Computed properties of Ba2Zn4BiP3 (C222)

This crystal was derived from BaZn2Bi2 (I4/mmm) by replacing 75% of the Bi by P in an ordered pattern.

The DFT code relaxed the cell in r2SCAN, with the DFT code's soft PAW datasets, plane waves to 500 eV, Gaussian smearing of 0.1 eV. A copy was also relaxed with the hybrid HSE06, PBEsol and the machine-learned potential MACE-MPA-0.

Computing times, on virtual CPUs of a shared Intel Xeon server
Method | k-points | One run
r2SCAN | 7×7×6 | 6.4 min on 1 CPU
PBEsol | 7×7×6 | 3.7 min on 1 CPU
r2SCAN+SOC | 7×7×6 | 7.6 min on 2 CPUs
HSE06 | 7×7×6 | 3.1 min on 8 CPUs
HSEsol | 7×7×6 | 3 min on 8 CPUs
MACE-MPA-0 | n/a | under 1 s on 1 CPU
One run is the wall time to compute the 10-atom cell from scratch, at fixed geometry with those k-points, plus any analysis of its bands, orbitals and charges, which differs between methods.

The formation energy's elemental references include orthorhombic P. HSE06 tends to make a metal's bands too wide and its moments too large, so a GGA is often nearer to measurement. The density of states is a broadened average over interpolated bands, and can be 20% or more from the value at the Fermi level itself. The k-mesh alone changes the proportions of a cell here by 6.6%, so axial ratios and single lattice constants are uncertain by about that much.

Property | Method and value
Formation energy (eV/atom) | r2SCAN gives −0.476, HSE06 gives −0.435, PBEsol gives −0.437, MACE-MPA-0 gives −0.391
Volume per atom (Å³) | r2SCAN gives 22.46, HSE06 gives 22.62, PBEsol gives 21.56, MACE-MPA-0 gives 22.61
Bulk modulus (GPa) | MACE-MPA-0 gives 62
Density of states within 0.4 eV of E_F (states/eV per atom) | r2SCAN gives 0.31, HSE06 gives 0.27, PBEsol gives 0.32

It has no band gap in r2SCAN. It has none in HSE06 or HSEsol either.

At 0 K, r2SCAN finds no imaginary vibration at the zone centre, though MACE-MPA-0 finds a vibration that is very soft or unstable.

data_Ba2Zn4BiP3
_symmetry_space_group_name_H-M 'C222'
_symmetry_Int_Tables_number 21
_cell_length_a 6.426
_cell_length_b 9.982
_cell_length_c 7.003
_cell_angle_alpha 90
_cell_angle_beta 90
_cell_angle_gamma 90
loop_
_atom_site_label
_atom_site_fract_x
_atom_site_fract_y
_atom_site_fract_z
Zn1 0.2698 0.1225 0.2736
Ba1 0.25 0.25 0.7367
P1 0 0.5 0
P2 0 0 0.5
Bi1 0 0 0
P3 0 0.5 0.5